Tetragonal PtCo2Si2 from first principles

This crystal was built from PtNi2Si2 (P4/mbm) by replacing Ni by Co.

Method
The geometry is from r2SCAN (our DFT code, 500 eV cutoff) under symmetry constraints. Single-point runs followed with the hybrid HSE06 (our DFT code) and the hybrid HSEsol+SOC (our DFT code). Values from PBEsol (our DFT code) follow a separate relaxation.

Computing times, on virtual CPUs of a shared Intel Xeon server
Method | k-points | One run
r2SCAN (our DFT code) | 5×5×12 | 78 s on 1 CPU
PBEsol (our DFT code) | 5×5×12 | 44 s on 1 CPU
OFR2 (VASP) | 5×5×12 | not given
r2SCAN+rVV10 (VASP) | 5×5×12 | not given
HSE06 (our DFT code) | 5×5×11 | 94 s on 6 CPUs
HSEsol+SOC (our DFT code) | 5×5×11 | 5.7 min on 16 CPUs
One run is the wall time to compute the 10-atom cell from scratch, at fixed geometry with those k-points, plus any analysis of its bands, orbitals and charges, which differs between methods.

The properties listed below are for a state with no moment on Co. HSE06 tends to make a metal's bands too wide and its moments too large, so a GGA is often nearer to measurement. HSEsol+SOC tends to make a metal's bands too wide and its moments too large, so a GGA is often nearer to measurement. HSEsol is HSE06's screened hybrid on PBEsol in place of PBE. The density of states is a broadened average over interpolated bands, and can be 20% or more from the value at the Fermi level itself.

Structure
Tetragonal, P4/mbm (No. 127), with a = 6.612 Å, c = 2.660 Å
Si 4h (0.150, 0.350, 1/2)
Co 4g (0.359, 0.141, 0)
Pt 2b (0, 0, 1/2)

Properties
Property | Method and value
Formation energy (eV/atom) | r2SCAN gives −0.400, PBEsol gives −0.584
Volume per atom (Å³) | r2SCAN gives 11.63, PBEsol gives 11.58
Bulk modulus (GPa) | PBEsol gives 245
Density of states at E_F (states/eV per atom) | r2SCAN gives 0.56, HSE06 gives 0.41, PBEsol gives 0.59, HSEsol+SOC gives 0.41
Shear modulus (GPa) | PBEsol gives 88
Debye temperature from elasticity (K) | PBEsol gives 427
Highest phonon at Γ (cm⁻¹) | PBEsol gives 422

It has no band gap in r2SCAN, and the states at the Fermi level are mainly Co d. It has none in HSE06 or HSEsol+SOC either.

Stability
At 0 K, PBEsol finds an imaginary vibration in a supercell of 200 atoms, which may only come from too few k-points.